Relaxed structures: Pb3ZrTi2O9

One point defect at a time was put into Pb3ZrTi2O9: O vacancy (site 4 of 6); Ti vacancy; Zr-on-Pb antisite (site 2 of 2). The perfect cell has 30 atoms. Its lattice was held, and the atoms relaxed.

Pb3ZrTi2O9 (Pmm2), relaxed in PBE (Quantum ESPRESSO) (doubtful):
{"group": "Pmm2", "cell": {"a": 3.947, "b": 11.752, "c": 4.661}, "sites": [["O", "1a", 0, 0, 0.889], ["O", "1b", 0, 0.5, 0.3626], ["O", "1c", 0.5, 0, 0.3532], ["O", "2g", 0, 0.1758, 0.3666], ["O", "2g", 0, 0.3364, 0.8486], ["O", "2h", 0.5, 0.3372, 0.3721], ["Pb", "1d", 0.5, 0.5, 0.0352], ["Pb", "2h", 0.5, 0.1737, 0.0328], ["Ti", "2g", 0, 0.3375, 0.4749], ["Zr", "1a", 0, 0, 0.4743]]}

A neutral O vacancy (site 4 of 6) in Pb3ZrTi2O9 (Pmm2), 30-atom cell, relaxed in PBE (Quantum ESPRESSO) (doubtful):
{"group": "Amm2", "cell": {"a": 11.752, "b": 7.894, "c": 9.322}, "sites": [["O", "2a", 0, 0, 0.0576], ["O", "2a", 0, 0, 0.5577], ["O", "2b", 0.5, 0, 0.3104], ["O", "4c", 0.1734, 0, 0.8187], ["O", "4c", 0.1764, 0, 0.3202], ["O", "4c", 0.33, 0, 0.5726], ["O", "4c", 0.3312, 0, 0.0784], ["O", "4d", 0, 0.2496, 0.325], ["O", "8f", 0.3377, 0.2449, 0.8109], ["Pb", "4e", 0.5, 0.2224, 0.9748], ["Pb", "8f", 0.1741, 0.2465, 0.4876], ["Ti", "4c", 0.3278, 0, 0.759], ["Ti", "4c", 0.3391, 0, 0.2652], ["Zr", "2a", 0, 0, 0.2646], ["Zr", "2a", 0, 0, 0.7657]]}

A neutral Ti vacancy in Pb3ZrTi2O9 (Pmm2), 30-atom cell, relaxed in PBE (Quantum ESPRESSO) (doubtful):
29
Lattice="-3.947 0 -4.6609 3.947 0 -4.6609 0 -11.7523 0" pbc="T T T"
O -0.259 -5.633 -8.23
O -0.116 -9.892 -7.722
O 0.254 -2.135 -7.471
Ti 0.066 -3.946 -7.261
Zr -0.027 -0.009 -7.019
O 0.385 -4.222 -5.481
O -0.124 -0.041 -5.058
O -0.367 -6.981 -4.66
Pb 1.834 -2.025 -4.666
Pb -2.068 -1.883 -4.651
Pb 2.177 -9.573 -4.586
Pb -2.141 -9.787 -4.393
Pb -2.35 -6.381 -4.231
Pb 1.532 -5.71 -4.241
O 1.777 -7.673 -3.466
O -1.971 -4.329 -3.137
O -0.147 -2.121 -3.077
O 1.978 -3.826 -2.967
O 2.023 -0.335 -3.009
O 0.202 -9.71 -2.894
O -1.979 -0.004 -2.875
O -1.833 -7.782 -2.62
Zr 0.05 -0.023 -2.568
Ti 0.037 -7.823 -2.534
O 0.306 -5.755 -2.353
Ti -0.135 -3.896 -2.362
O 0.426 -7.913 -0.712
O -0.22 -3.55 -0.674
O 0.226 -0.136 -0.61

A neutral Zr-on-Pb antisite (site 2 of 2) in Pb3ZrTi2O9 (Pmm2), 30-atom cell, relaxed in PBE (Quantum ESPRESSO) (doubtful):
{"group": "Amm2", "cell": {"a": 11.752, "b": 7.894, "c": 9.322}, "sites": [["O", "2a", 0, 0, 0.0802], ["O", "2a", 0, 0, 0.5617], ["O", "4c", 0.3406, 0, 0.5877], ["O", "4c", 0.3539, 0, 0.061], ["O", "4d", 0, 0.2238, 0.8018], ["O", "4e", 0.5, 0.242, 0.0881], ["O", "8f", 0.1788, 0.2469, 0.0578], ["O", "8f", 0.3732, 0.1832, 0.3271], ["Pb", "2b", 0.5, 0, 0.7535], ["Pb", "4c", 0.1599, 0, 0.7323], ["Pb", "4c", 0.1885, 0, 0.2226], ["Ti", "8f", 0.3457, 0.2321, 0.5121], ["Zr", "2b", 0.5, 0, 0.2051], ["Zr", "4d", 0, 0.2443, 0.01]]}
